Relaxed structures: Ba3SrRu4O12

In Ba3SrRu4O12, one Ba atom in 6 (site 2 of 3) was replaced by Na or Sc. All runs used one cell of 40 atoms, in which the atoms and the lattice relaxed.

Ba3SrRu4O12 (Pm), spin-polarized, relaxed in PBEsol:
{"group": "Pm", "cell": {"a": 5.59, "b": 7.927, "c": 5.615, "beta": 90.08}, "sites": [["Ba", "1a", 0.5003, 0, 0.4984], ["Ba", "1a", 0.9999, 0, 0.0005], ["Ba", "1b", 0.4998, 0.5, 0.4995], ["O", "1a", 0.0046, 0, 0.5244], ["O", "1a", 0.4957, 0, 0.973], ["O", "1b", 0.5105, 0.5, 0.0261], ["O", "1b", 0.9959, 0.5, 0.4576], ["O", "2c", 0.2432, 0.2723, 0.7567], ["O", "2c", 0.2498, 0.2414, 0.2497], ["O", "2c", 0.7506, 0.2364, 0.2493], ["O", "2c", 0.7546, 0.2672, 0.7544], ["Ru", "2c", 0.4997, 0.2516, 0.9997], ["Ru", "2c", 0, 0.2517, 0.4999], ["Sr", "1b", 0.9975, 0.5, 0.0011]]}

Na substituting for Ba (site 2 of 3) in Ba3SrRu4O12 (Pm), 1 in 6, spin-polarized, relaxed in PBEsol:
40
Lattice="-5.5713 0 5.5717 5.5736 0 5.5739 -5.5725 7.8884 -0.0011" pbc="T T T"
O -4.262 7.714 1.31
O -1.443 0.057 1.442
O -1.426 3.942 1.425
O 0.097 1.973 2.606
Ba -2.782 1.978 2.789
Ru 0 3.951 2.817
Ba -2.802 5.916 2.77
Ru -5.575 7.882 2.76
O -5.689 5.916 2.909
O 1.426 0.006 4.147
O -4.13 0.062 4.129
O -4.147 3.938 4.146
O -1.322 3.71 4.249
O -1.315 0.198 4.256
O -6.888 3.746 4.255
O -8.237 5.916 5.451
O -2.603 5.916 5.476
Sr -5.546 1.98 5.596
Sr 0.027 1.964 5.597
Ru -2.754 3.951 5.572
Ru 2.762 3.951 5.57
Ba -5.574 5.916 5.569
Na -0.002 5.916 5.57
Ru -8.383 7.882 5.568
Ru -2.754 7.882 5.572
O -2.962 1.973 5.672
O 2.611 1.971 5.673
O -4.22 4.077 6.923
O 1.312 4.118 6.884
O -4.22 7.756 6.923
O -1.425 0.002 6.998
O -1.441 3.887 7.014
O 0.099 1.971 8.179
Ru -0.002 3.951 8.334
Ba -2.797 5.916 8.347
Ba -2.781 1.966 8.362
Ru -5.571 7.882 8.389
O -5.664 5.916 8.545
O -4.129 3.882 9.702
O -1.321 0.234 9.822

Sc substituting for Ba (site 2 of 3) in Ba3SrRu4O12 (Pm), 1 in 6, spin-polarized, relaxed in PBEsol (doubtful: the result may have an error that comes from the set-up or the analysis):
40
Lattice="-5.5769 0 5.6128 5.5645 0 5.6004 -5.5707 7.8839 0.0062" pbc="T T T"
O -4.419 7.493 1.167
O -1.479 3.983 1.468
O 0.112 1.982 2.51
Ru 0.011 0.045 2.819
Ba -2.748 1.947 2.797
Ru -0.006 3.955 2.821
O -5.77 5.913 2.818
Ba -2.773 5.913 2.796
O -4.105 0.108 4.115
O -4.094 3.948 4.131
O -4.094 7.878 4.131
O -1.261 0.28 4.336
O -1.302 3.639 4.28
O -6.832 3.662 4.342
O -8.205 5.913 5.438
O -2.321 5.913 5.515
Ru 2.808 0.022 5.574
Sr -5.529 1.945 5.629
Sr 0.042 1.997 5.623
Ru -2.763 3.92 5.58
Ba -5.591 5.913 5.575
Ru -8.391 7.858 5.593
O -2.992 1.945 5.775
O 2.578 1.997 5.769
Sc -0.313 5.913 6.319
O 1.146 4.333 6.767
O -4.226 4.14 6.936
O -4.226 7.686 6.936
O -1.399 4.091 7.023
O -1.399 7.735 7.023
O -7.056 7.843 7.081
O 0.106 1.96 8.117
Ba -2.754 1.995 8.404
Ru 0.005 3.897 8.426
Ba -2.917 5.913 8.449
Ru -5.583 7.871 8.434
O -5.68 5.913 8.672
O -4.112 3.834 9.722
O -1.308 0.303 9.887
Ru -2.827 3.968 11.194
